Relaxed structures: Ga2AlAs3

In Ga2AlAs3, every Al atom was replaced by B or In. Each began in the structure of Ga2AlAs3, and the atoms and the lattice relaxed within its symmetry.

Ga2AlAs3 (P3m1), relaxed in r2SCAN+D3(BJ)-ATM+SOC:
{"group": "P3m1", "cell": {"a": 3.996, "c": 9.783}, "sites": [["Al", "1b", "1/3", "2/3", 0.3339], ["As", "1a", 0, 0, 0.7499], ["As", "1b", "1/3", "2/3", 0.0834], ["As", "1c", "2/3", "1/3", 0.4164], ["Ga", "1a", 0, 0, 0.9995], ["Ga", "1c", "2/3", "1/3", 0.6668]]}

Ga2BAs3 (P3m1), relaxed in r2SCAN:
{"group": "P3m1", "cell": {"a": 3.809, "c": 9.412}, "sites": [["As", "1a", 0, 0, 0.7529], ["As", "1b", "1/3", "2/3", 0.1076], ["As", "1c", "2/3", "1/3", 0.3959], ["B", "1b", "1/3", "2/3", 0.3272], ["Ga", "1a", 0, 0, 0.0106], ["Ga", "1c", "2/3", "1/3", 0.6557]]}

Ga2BAs3 (P3m1), relaxed in r2SCAN+D3(BJ)-ATM+SOC:
{"group": "P3m1", "cell": {"a": 3.795, "c": 9.383}, "sites": [["As", "1a", 0, 0, 0.7529], ["As", "1b", "1/3", "2/3", 0.1077], ["As", "1c", "2/3", "1/3", 0.3959], ["B", "1b", "1/3", "2/3", 0.3275], ["Ga", "1a", 0, 0, 0.0105], ["Ga", "1c", "2/3", "1/3", 0.6555]]}

Ga2InAs3 (P3m1), relaxed in r2SCAN:
{"group": "P3m1", "cell": {"a": 4.11, "c": 10.107}, "sites": [["As", "1a", 0, 0, 0.7501], ["As", "1b", "1/3", "2/3", 0.0707], ["As", "1c", "2/3", "1/3", 0.4312], ["Ga", "1a", 0, 0, 0.9932], ["Ga", "1c", "2/3", "1/3", 0.673], ["In", "1b", "1/3", "2/3", 0.3318]]}

Ga2InAs3 (P3m1), relaxed in r2SCAN+D3(BJ)-ATM+SOC:
{"group": "P3m1", "cell": {"a": 4.093, "c": 10.069}, "sites": [["As", "1a", 0, 0, 0.7501], ["As", "1b", "1/3", "2/3", 0.0707], ["As", "1c", "2/3", "1/3", 0.4313], ["Ga", "1a", 0, 0, 0.9933], ["Ga", "1c", "2/3", "1/3", 0.6731], ["In", "1b", "1/3", "2/3", 0.3315]]}
